Relaxed structures: Ge5Si3

In Ge5Si3, every Si atom was replaced by C or Sn. Each began in the structure of Ge5Si3, and the atoms and the lattice relaxed within its symmetry.

Ge5Si3 (Pm), relaxed in PBEsol (VASP):
{"group": "Pm", "cell": {"a": 6.479, "b": 3.923, "c": 6.793, "beta": 90.01}, "sites": [["Ge", "1a", 0.0637, 0, 0.3336], ["Ge", "1a", 0.4433, 0, 0.3336], ["Ge", "1a", 0.935, 0, 0.6715], ["Ge", "1b", 0.4354, 0.5, 0.833], ["Ge", "1b", 0.9345, 0.5, 0.1619], ["Si", "1a", 0.5625, 0, 0.6681], ["Si", "1b", 0.0627, 0.5, 0.833], ["Si", "1b", 0.5629, 0.5, 0.1652]]}

Ge5Sn3 (Pm), relaxed in PBEsol (VASP):
{"group": "Pm", "cell": {"a": 6.971, "b": 4.23, "c": 7.333, "beta": 90.01}, "sites": [["Ge", "1a", 0.0613, 0, 0.3329], ["Ge", "1a", 0.4175, 0, 0.3326], ["Ge", "1a", 0.9431, 0, 0.6515], ["Ge", "1b", 0.4425, 0.5, 0.8352], ["Ge", "1b", 0.9453, 0.5, 0.1803], ["Sn", "1a", 0.5638, 0, 0.6616], ["Sn", "1b", 0.0639, 0.5, 0.8333], ["Sn", "1b", 0.5626, 0.5, 0.1726]]}
